Relaxed structures: TiMo2NbSe8

In TiMo2NbSe8, a fraction x of the Se atoms was replaced by Te. Every composition used one cell of 12 atoms with 8 of these sites, and the atoms and the lattice relaxed.

TiMo2NbSe8 (Pmm2), relaxed in rev-vdW-DF2 (VASP):
{"group": "Pmm2", "cell": {"a": 3.372, "b": 12.729, "c": 5.879}, "sites": [["Mo", "1b", 0, 0.5, 0.3362], ["Mo", "1c", 0.5, 0, 0.1619], ["Nb", "1a", 0, 0, 0.6716], ["Se", "2g", 0, 0.1297, 0.3293], ["Se", "2g", 0, 0.3693, 0.6672], ["Se", "2h", 0.5, 0.1333, 0.837], ["Se", "2h", 0.5, 0.3718, 0.1697], ["Ti", "1d", 0.5, 0.5, 0.8239]]}

TiMo2NbTe3Se5 (Pm), relaxed in rev-vdW-DF2 (VASP):
{"group": "Pm", "cell": {"a": 6.042, "b": 3.374, "c": 13.488, "beta": 90.86}, "sites": [["Mo", "1a", 0.346, 0, 0.4951], ["Mo", "1b", 0.1442, 0.5, 0.0032], ["Nb", "1a", 0.6482, 0, 0.0011], ["Se", "1a", 0.3169, 0, 0.1224], ["Se", "1a", 0.6804, 0, 0.3762], ["Se", "1b", 0.1856, 0.5, 0.6146], ["Se", "1b", 0.1867, 0.5, 0.3714], ["Se", "1b", 0.8142, 0.5, 0.8797], ["Te", "1a", 0.3071, 0, 0.8606], ["Te", "1a", 0.685, 0, 0.6378], ["Te", "1b", 0.8279, 0.5, 0.1482], ["Ti", "1b", 0.8578, 0.5, 0.4898]]}

TiMo2NbTe4Se4 (Pm), relaxed in rev-vdW-DF2 (VASP):
{"group": "Pm", "cell": {"a": 6.066, "b": 3.424, "c": 13.558, "beta": 90.35}, "sites": [["Mo", "1a", 0.6159, 0, 0.5], ["Mo", "1b", 0.8828, 0.5, 0.0001], ["Nb", "1a", 0.3761, 0, 0.9995], ["Se", "1a", 0.2818, 0, 0.382], ["Se", "1a", 0.7159, 0, 0.1169], ["Se", "1b", 0.2073, 0.5, 0.8798], ["Se", "1b", 0.7932, 0.5, 0.6137], ["Te", "1a", 0.2965, 0, 0.645], ["Te", "1a", 0.7127, 0, 0.8598], ["Te", "1b", 0.2061, 0.5, 0.1444], ["Te", "1b", 0.7812, 0.5, 0.361], ["Ti", "1b", 0.1305, 0.5, 0.4978]]}

TiMo2NbTe7Se (Pm), relaxed in rev-vdW-DF2 (VASP):
{"group": "Pm", "cell": {"a": 6.226, "b": 3.572, "c": 13.656, "beta": 90.08}, "sites": [["Mo", "1a", 0.3218, 0, 0.4963], ["Mo", "1b", 0.1527, 0.5, 0.0005], ["Nb", "1a", 0.679, 0, 0.0009], ["Se", "1b", 0.1696, 0.5, 0.3806], ["Te", "1a", 0.3299, 0, 0.1311], ["Te", "1a", 0.3301, 0, 0.8712], ["Te", "1a", 0.6612, 0, 0.3653], ["Te", "1a", 0.667, 0, 0.6259], ["Te", "1b", 0.1726, 0.5, 0.6322], ["Te", "1b", 0.8346, 0.5, 0.8623], ["Te", "1b", 0.8372, 0.5, 0.1395], ["Ti", "1b", 0.8444, 0.5, 0.4941]]}

TiMo2NbTe8 (Pmm2), relaxed in r2SCAN+rVV10 (VASP):
{"group": "Pmm2", "cell": {"a": 3.623, "b": 13.84, "c": 6.318}, "sites": [["Mo", "1b", 0, 0.5, 0.3298], ["Mo", "1c", 0.5, 0, 0.1519], ["Nb", "1a", 0, 0, 0.678], ["Te", "2g", 0, 0.1258, 0.3286], ["Te", "2g", 0, 0.3716, 0.6661], ["Te", "2h", 0.5, 0.1341, 0.8351], ["Te", "2h", 0.5, 0.3715, 0.1728], ["Ti", "1d", 0.5, 0.5, 0.8351]]}

TiMo2NbTe8 (Pmm2), relaxed in rev-vdW-DF2 (VASP):
{"group": "Pmm2", "cell": {"a": 3.604, "b": 13.705, "c": 6.277}, "sites": [["Mo", "1b", 0, 0.5, 0.3311], ["Mo", "1c", 0.5, 0, 0.1527], ["Nb", "1a", 0, 0, 0.6764], ["Te", "2g", 0, 0.1287, 0.3283], ["Te", "2g", 0, 0.3688, 0.6671], ["Te", "2h", 0.5, 0.1366, 0.8345], ["Te", "2h", 0.5, 0.369, 0.1722], ["Ti", "1d", 0.5, 0.5, 0.8356]]}
